Relaxed structures: Ge2BiSb3Te8

Biaxial strain was applied to Ge2BiSb3Te8 in the (0001) plane. Positive strain is tensile. The atoms and the rest of the lattice relaxed, so that the only stress is the imposed one.

Ge2BiSb3Te8 (R3m), relaxed in PBE (VASP):
{"group": "R3m", "cell": {"a": 4.332, "c": 80.378}, "sites": [["Bi", "3a", 0, 0, 0.4292], ["Ge", "3a", 0, 0, 0.501], ["Ge", "3a", 0, 0, 0.9989], ["Sb", "3a", 0, 0, 0.068], ["Sb", "3a", 0, 0, 0.5703], ["Sb", "3a", 0, 0, 0.9286], ["Te", "3a", 0, 0, 0.149], ["Te", "3a", 0, 0, 0.2149], ["Te", "3a", 0, 0, 0.2834], ["Te", "3a", 0, 0, 0.355], ["Te", "3a", 0, 0, 0.647], ["Te", "3a", 0, 0, 0.7127], ["Te", "3a", 0, 0, 0.785], ["Te", "3a", 0, 0, 0.857]]}

Ge2BiSb3Te8 (R3m), -1% biaxial strain in the (0001) plane, relaxed in PBE (VASP):
{"group": "R3m", "cell": {"a": 4.288, "c": 81.257}, "sites": [["Bi", "3a", 0, 0, 0.5709], ["Ge", "3a", 0, 0, 0.001], ["Ge", "3a", 0, 0, 0.499], ["Sb", "3a", 0, 0, 0.0715], ["Sb", "3a", 0, 0, 0.4297], ["Sb", "3a", 0, 0, 0.932], ["Te", "3a", 0, 0, 0.143], ["Te", "3a", 0, 0, 0.2151], ["Te", "3a", 0, 0, 0.2873], ["Te", "3a", 0, 0, 0.3528], ["Te", "3a", 0, 0, 0.645], ["Te", "3a", 0, 0, 0.7167], ["Te", "3a", 0, 0, 0.7851], ["Te", "3a", 0, 0, 0.8508]]}

Ge2BiSb3Te8 (R3m), -0.5% biaxial strain in the (0001) plane, relaxed in PBE (VASP):
{"group": "R3m", "cell": {"a": 4.31, "c": 80.806}, "sites": [["Bi", "3a", 0, 0, 0.4292], ["Ge", "3a", 0, 0, 0.501], ["Ge", "3a", 0, 0, 0.999], ["Sb", "3a", 0, 0, 0.068], ["Sb", "3a", 0, 0, 0.5703], ["Sb", "3a", 0, 0, 0.9285], ["Te", "3a", 0, 0, 0.1491], ["Te", "3a", 0, 0, 0.2149], ["Te", "3a", 0, 0, 0.2833], ["Te", "3a", 0, 0, 0.355], ["Te", "3a", 0, 0, 0.6471], ["Te", "3a", 0, 0, 0.7127], ["Te", "3a", 0, 0, 0.7849], ["Te", "3a", 0, 0, 0.857]]}

Ge2BiSb3Te8 (R3m), +0.5% biaxial strain in the (0001) plane, relaxed in PBE (VASP):
{"group": "R3m", "cell": {"a": 4.353, "c": 79.938}, "sites": [["Bi", "3a", 0, 0, 0.5707], ["Ge", "3a", 0, 0, 0.0011], ["Ge", "3a", 0, 0, 0.4991], ["Sb", "3a", 0, 0, 0.0714], ["Sb", "3a", 0, 0, 0.4297], ["Sb", "3a", 0, 0, 0.932], ["Te", "3a", 0, 0, 0.1431], ["Te", "3a", 0, 0, 0.2149], ["Te", "3a", 0, 0, 0.2872], ["Te", "3a", 0, 0, 0.3531], ["Te", "3a", 0, 0, 0.645], ["Te", "3a", 0, 0, 0.7166], ["Te", "3a", 0, 0, 0.785], ["Te", "3a", 0, 0, 0.8511]]}

Ge2BiSb3Te8 (R3m), +1% biaxial strain in the (0001) plane, relaxed in PBE (VASP):
{"group": "R3m", "cell": {"a": 4.375, "c": 79.491}, "sites": [["Bi", "3a", 0, 0, 0.5707], ["Ge", "3a", 0, 0, 0.0012], ["Ge", "3a", 0, 0, 0.4991], ["Sb", "3a", 0, 0, 0.0714], ["Sb", "3a", 0, 0, 0.4297], ["Sb", "3a", 0, 0, 0.932], ["Te", "3a", 0, 0, 0.1431], ["Te", "3a", 0, 0, 0.2149], ["Te", "3a", 0, 0, 0.2872], ["Te", "3a", 0, 0, 0.3532], ["Te", "3a", 0, 0, 0.6451], ["Te", "3a", 0, 0, 0.7165], ["Te", "3a", 0, 0, 0.785], ["Te", "3a", 0, 0, 0.8511]]}

Ge2BiSb3Te8 (R3m), +1% biaxial strain in the (0001) plane, other dimensions held, relaxed in PBE (VASP):
{"group": "R3m", "cell": {"a": 4.375, "c": 80.383}, "sites": [["Bi", "3a", 0, 0, 0.571], ["Ge", "3a", 0, 0, 0.0011], ["Ge", "3a", 0, 0, 0.4991], ["Sb", "3a", 0, 0, 0.0715], ["Sb", "3a", 0, 0, 0.4298], ["Sb", "3a", 0, 0, 0.9321], ["Te", "3a", 0, 0, 0.1427], ["Te", "3a", 0, 0, 0.2154], ["Te", "3a", 0, 0, 0.2872], ["Te", "3a", 0, 0, 0.3528], ["Te", "3a", 0, 0, 0.6446], ["Te", "3a", 0, 0, 0.7169], ["Te", "3a", 0, 0, 0.785], ["Te", "3a", 0, 0, 0.8508]]}
